Relaxed structures: GeInSbS4

In GeInSbS4, every In atom was replaced by Sc, Ga or Y. Each began in the structure of GeInSbS4, and the atoms and the lattice relaxed within its symmetry.

GeInSbS4 (I-4m2), unstable to distortion according to a learned potential, relaxed in PBE (VASP):
{"group": "I-4m2", "cell": {"a": 5.455, "c": 10.718}, "sites": [["Ge", "2a", 0, 0, 0], ["In", "2b", 0, 0, 0.5], ["S", "4e", 0, 0, 0.2541], ["S", "4f", 0, 0.5, 0.5001], ["Sb", "2d", 0, 0.5, 0.75]]}

GeGaSbS4 (I-4m2), unstable to distortion according to a learned potential, relaxed in PBE (VASP):
{"group": "I-4m2", "cell": {"a": 5.363, "c": 10.387}, "sites": [["Ga", "2b", 0, 0, 0.5], ["Ge", "2a", 0, 0, 0], ["S", "4e", 0, 0, 0.2636], ["S", "4f", 0, 0.5, 0.0039], ["Sb", "2d", 0, 0.5, 0.75]]}

GeYSbS4 (I-4m2), unstable to distortion according to a learned potential, relaxed in PBE (VASP):
{"group": "I-4m2", "cell": {"a": 5.505, "c": 10.977}, "sites": [["Ge", "2a", 0, 0, 0], ["S", "4e", 0, 0, 0.2524], ["S", "4f", 0, 0.5, 0.5018], ["Sb", "2d", 0, 0.5, 0.75], ["Y", "2b", 0, 0, 0.5]]}

GeYSbS4 (I-4m2), held on the lattice of GeInSbS4, relaxed in PBE (VASP):
{"group": "I-4m2", "cell": {"a": 5.455, "c": 10.718}, "sites": [["Ge", "2a", 0, 0, 0], ["S", "4e", 0, 0, 0.2503], ["S", "4f", 0, 0.5, 0.0031], ["Sb", "2d", 0, 0.5, 0.75], ["Y", "2b", 0, 0, 0.5]]}
